Relaxed structures: TaW5Mo2

One point defect at a time was put into TaW5Mo2: W-on-Mo antisite; W-on-Ta antisite; W vacancy (site 3 of 3). The perfect cell has 32 atoms. Its lattice was held, and the atoms relaxed.

A neutral W-on-Mo antisite in TaW5Mo2 (Pbam), 32-atom cell, relaxed in r2SCAN:
32
Lattice="0 0 6.344 6.3547 0 0 0 12.7428 0" pbc="T T T"
Ta 0 -0.001 0
W 3.177 0 0
W 3.167 9.562 0
W 6.344 9.553 0
W 1.612 1.612 1.586
Mo 4.757 1.604 1.586
W 1.577 4.763 1.586
W 4.787 4.761 1.586
W 1.566 7.98 1.586
Mo 4.776 7.977 1.586
Mo 1.597 11.137 1.586
W 4.742 11.131 1.586
Ta 0 -0.001 3.172
W 3.177 0 3.172
W 0.008 3.188 3.173
W 3.188 3.181 3.173
W 0 6.372 3.173
Ta 3.181 6.375 3.174
W 3.167 9.562 3.172
W 6.344 9.553 3.172
W 1.612 1.611 4.758
Mo 4.757 1.603 4.758
Mo 1.582 4.768 4.758
W 4.79 4.76 4.758
W 1.565 7.984 4.758
Mo 4.775 7.979 4.758
Mo 1.597 11.138 4.758
W 4.742 11.131 4.758
W 0.008 3.188 6.343
W 3.188 3.181 6.343
W 0 6.372 6.343
Ta 3.181 6.375 6.342

A neutral W-on-Mo antisite in TaW5Mo2 (Pbam), 32-atom cell, relaxed in PBEsol:
32
Lattice="0 0 6.3114 6.3212 0 0 0 12.6679 0" pbc="T T T"
Ta 0 -0.001 0
W 3.16 0 0
W 3.15 9.507 0
W 6.312 9.496 0
W 1.602 1.599 1.578
Mo 4.734 1.593 1.578
W 1.57 4.737 1.578
W 4.76 4.735 1.578
W 1.56 7.932 1.578
Mo 4.749 7.93 1.578
Mo 1.587 11.073 1.578
W 4.719 11.068 1.578
Ta 0 -0.001 3.156
W 3.16 0 3.156
W 0.007 3.17 3.157
W 3.171 3.16 3.157
W 0 6.335 3.157
Ta 3.165 6.338 3.158
W 3.15 9.507 3.155
W 6.312 9.496 3.156
W 1.602 1.599 4.734
Mo 4.734 1.592 4.734
Mo 1.575 4.741 4.734
W 4.763 4.734 4.734
W 1.559 7.936 4.734
Mo 4.749 7.931 4.734
Mo 1.587 11.074 4.734
W 4.719 11.068 4.734
W 0.007 3.17 6.31
W 3.171 3.16 6.31
W 0 6.335 6.31
Ta 3.165 6.338 6.309

A neutral W-on-Ta antisite in TaW5Mo2 (Pbam), 32-atom cell, relaxed in r2SCAN:
{"group": "P2/m", "cell": {"a": 6.355, "b": 6.344, "c": 12.743, "beta": 90.0}, "sites": [["Mo", "4o", 0.2486, 0.25, 0.3737], ["Mo", "4o", 0.2503, 0.2489, 0.8749], ["Ta", "1b", 0, 0.5, 0], ["Ta", "1g", 0.5, 0, 0.5], ["Ta", "1h", 0.5, 0.5, 0.5], ["W", "1a", 0, 0, 0], ["W", "1c", 0, 0, 0.5], ["W", "1d", 0.5, 0, 0], ["W", "1e", 0.5, 0.5, 0], ["W", "1f", 0, 0.5, 0.5], ["W", "2m", 0.0013, 0, 0.25], ["W", "2m", 0.4988, 0, 0.751], ["W", "2n", 0.0014, 0.5, 0.2499], ["W", "2n", 0.4988, 0.5, 0.7504], ["W", "4o", 0.2463, 0.25, 0.6268], ["W", "4o", 0.2521, 0.2487, 0.1254]]}

A neutral W-on-Ta antisite in TaW5Mo2 (Pbam), 32-atom cell, relaxed in PBEsol:
{"group": "P2/m", "cell": {"a": 6.321, "b": 6.311, "c": 12.668, "beta": 90.0}, "sites": [["Mo", "4o", 0.2489, 0.25, 0.3738], ["Mo", "4o", 0.2502, 0.249, 0.8749], ["Ta", "1b", 0, 0.5, 0], ["Ta", "1g", 0.5, 0, 0.5], ["Ta", "1h", 0.5, 0.5, 0.5], ["W", "1a", 0, 0, 0], ["W", "1c", 0, 0, 0.5], ["W", "1d", 0.5, 0, 0], ["W", "1e", 0.5, 0.5, 0], ["W", "1f", 0, 0.5, 0.5], ["W", "2m", 0.0013, 0, 0.2501], ["W", "2m", 0.4988, 0, 0.7511], ["W", "2n", 0.0014, 0.5, 0.2501], ["W", "2n", 0.4988, 0.5, 0.7505], ["W", "4o", 0.2466, 0.25, 0.6267], ["W", "4o", 0.252, 0.2489, 0.1253]]}

A neutral W vacancy (site 3 of 3) in TaW5Mo2 (Pbam), 32-atom cell, relaxed in r2SCAN:
31
Lattice="0 0 6.344 6.3547 0 0 0 12.7428 0" pbc="T T T"
W 3.181 -0.001 0
W 0.005 6.383 0.015
Ta 3.138 6.408 0.026
W 0.02 9.535 0.017
W 3.166 9.548 0.011
W 1.616 1.608 1.586
Mo 4.759 1.606 1.586
Mo 1.558 4.774 1.586
W 4.776 4.777 1.586
Mo 4.822 7.984 1.586
Mo 1.599 11.094 1.586
W 4.743 11.12 1.586
Ta 3.138 6.408 3.146
W 3.181 -0.001 3.173
W 0.005 3.19 3.174
W 3.186 3.19 3.174
W 0.005 6.383 3.157
W 0.02 9.535 3.155
W 3.166 9.548 3.161
Ta 0.001 12.735 3.173
W 1.611 1.613 4.758
Mo 4.755 1.602 4.758
Mo 1.581 4.779 4.758
W 4.791 4.78 4.758
W 1.555 7.993 4.758
Mo 4.77 7.972 4.758
Mo 1.605 11.129 4.758
W 4.745 11.096 4.758
W 0.005 3.19 6.342
W 3.186 3.19 6.342
Ta 0.001 12.735 6.343

A neutral W vacancy (site 3 of 3) in TaW5Mo2 (Pbam), 32-atom cell, relaxed in PBEsol:
31
Lattice="0 0 6.3114 6.3212 0 0 0 12.6679 0" pbc="T T T"
W 0.005 6.348 0.016
Ta 3.122 6.37 0.026
W 0.021 9.477 0.018
W 3.148 9.491 0.012
W 3.164 12.666 0
W 1.605 1.597 1.578
Mo 4.735 1.595 1.578
Mo 1.553 4.747 1.578
W 4.75 4.752 1.578
Mo 4.792 7.934 1.578
Mo 1.589 11.032 1.578
W 4.721 11.055 1.578
W 0.005 6.348 3.14
Ta 3.122 6.37 3.13
W 0.021 9.477 3.137
W 3.148 9.491 3.143
W 0.005 3.173 3.157
W 3.169 3.171 3.158
Ta 0.001 12.66 3.157
W 3.164 12.666 3.156
W 1.601 1.601 4.734
Mo 4.731 1.592 4.734
Mo 1.573 4.754 4.734
W 4.763 4.756 4.734
W 1.55 7.943 4.734
Mo 4.745 7.924 4.734
W 4.723 11.03 4.734
Mo 1.596 11.063 4.734
W 0.005 3.173 6.31
W 3.169 3.171 6.309
Ta 0.001 12.66 6.31
